Computed properties of Zr4GeO10 (Immm)

Zr4GeO10 was derived from Zr4TiO10 (Immm; itself made from ZrO2 by substitution) by replacing Ti by Ge.

Structure relaxed by r2SCAN in a DFT program. Also run on that structure: the hybrid PBE0+D3(BJ)-ATM. Relaxed separately: PBEsol and the machine-learned potential SevenNet-l3i5.

Computing times, on virtual CPUs of a shared Intel Xeon (Granite Rapids) server
Method | k-points | One run
r2SCAN | 9×9×9 | 3.7 min on 2 CPUs
PBEsol | 9×9×9 | 3.7 min on 1 CPU
r2SCAN+D3(BJ)-ATM | 9×9×9 | 2.4 min on 2 CPUs
PBE0+D3(BJ)-ATM | 5×5×5 | 3.4 min on 4 CPUs
SevenNet-l3i5 | n/a | 1.2 s on 1 CPU
One run is the wall time to compute the 15-atom cell from scratch, at fixed geometry with those k-points, plus any analysis of its bands, orbitals and charges, which differs between methods.

A machine-learned potential finds that this structure, once disturbed, distorts and gains at least 192 meV per atom.

The crystal is orthorhombic, Immm (No. 71), with a = 3.582 Å, b = 5.034 Å, c = 17.669 Å. Its sites are O 8l (0, 0.243, 0.0940), 8l (0, 0.249, 0.3011), 4h (1/2, 0.236, 0); Ge 2a (0, 0, 0); Zr 4i (0, 0, 0.1980), 4i (0, 0, 0.4035). Zr has 8 O at 2.16 to 2.21 Å; Ge has 8 O at 2.06 to 2.15 Å.

At 0 K, SevenNet-l3i5 finds it unstable, with imaginary vibration at the zone centre (down to 275i cm⁻¹).

Band gap (eV): r2SCAN gives 1.76, PBE0+D3(BJ)-ATM gives 3.44, PBEsol gives 1.25
Formation energy (eV/atom): r2SCAN gives −3.118, PBEsol gives −2.961, SevenNet-l3i5 gives −2.804
Volume per atom (Å³): r2SCAN gives 10.62, PBEsol gives 10.51, SevenNet-l3i5 gives 11.00

In r2SCAN the gap is nearly direct; the valence edge is mainly O p; the conduction edge is mainly Zr d, Ge s and O p.